BaYAgSSe2 (Cmcm)

The starting structure is a calculated one from the Open Quantum Materials Database.

We optimised the atoms and lattice with plane-wave PBEsol in our DFT code, keeping the symmetry. We then ran the hybrid HSE06 (our DFT code) on the result. For comparison we relaxed it with the machine-learned potential MACE-MPA-0 and r2SCAN (our DFT code).

Computing times, on virtual CPUs of a shared AMD EPYC server
Method | k-points | One run
PBEsol (our DFT code) | 7×7×3 | 55 s on 1 CPU
r2SCAN (our DFT code) | 7×7×3 | 53 s on 1 CPU
TASK (VASP) | 7×7×3 | not given
HSE06 (our DFT code) | 4×4×2 | 77 s on 2 CPUs
DD-r2SCANH (our DFT code) | 4×4×2 | 2.4 min on 2 CPUs
MACE-MPA-0 | n/a | under 1 s on 1 CPU
One run is the wall time to compute the 12-atom cell from scratch, at fixed geometry with those k-points, plus any analysis of its bands, orbitals and charges, which differs between methods. One run of DD-r2SCANH (our DFT code) leaves out the run for its permittivity.

The formation energy's elemental references include the S8 molecule.

The crystal is orthorhombic (Cmcm). Its primitive cell in extended XYZ format, in Å:
12
Lattice="2.0849 -6.906 0 2.0849 6.906 0 0 0 10.3369" pbc="T T T"
S 2.085 -5.886 2.584
S 2.085 5.886 7.753
Se 2.085 -1.935 0.512
Se 2.085 1.935 9.825
Se 2.085 1.935 5.68
Se 2.085 -1.935 4.657
Y 0 0 0
Y 0 0 5.168
Ag 2.085 -0.386 2.584
Ag 2.085 0.386 7.753
Ba 2.085 3.329 2.584
Ba 2.085 -3.329 7.753

Ba has 2 S at 3.11 and 6 Se at 3.37 to 3.40 Å.

Band gap (eV): PBEsol gives 1.19, HSE06 gives 2.07, r2SCAN gives 1.73
Formation energy (eV/atom): PBEsol gives −1.645, MACE-MPA-0 gives −1.594, r2SCAN gives −1.867
Volume per atom (Å³): PBEsol gives 24.81, MACE-MPA-0 gives 26.41, r2SCAN gives 26.08
Mean static permittivity: PBEsol gives 16.3, r2SCAN gives 15.5
Bulk modulus (GPa): PBEsol gives 54, MACE-MPA-0 gives 46, r2SCAN gives 51
Harmonic-mean electron mass (m_e): PBEsol gives 0.600, r2SCAN gives 0.602

In PBEsol the gap is indirect; the valence edge is mainly Se p and S p.

At 0 K, PBEsol finds no imaginary vibration at the zone centre.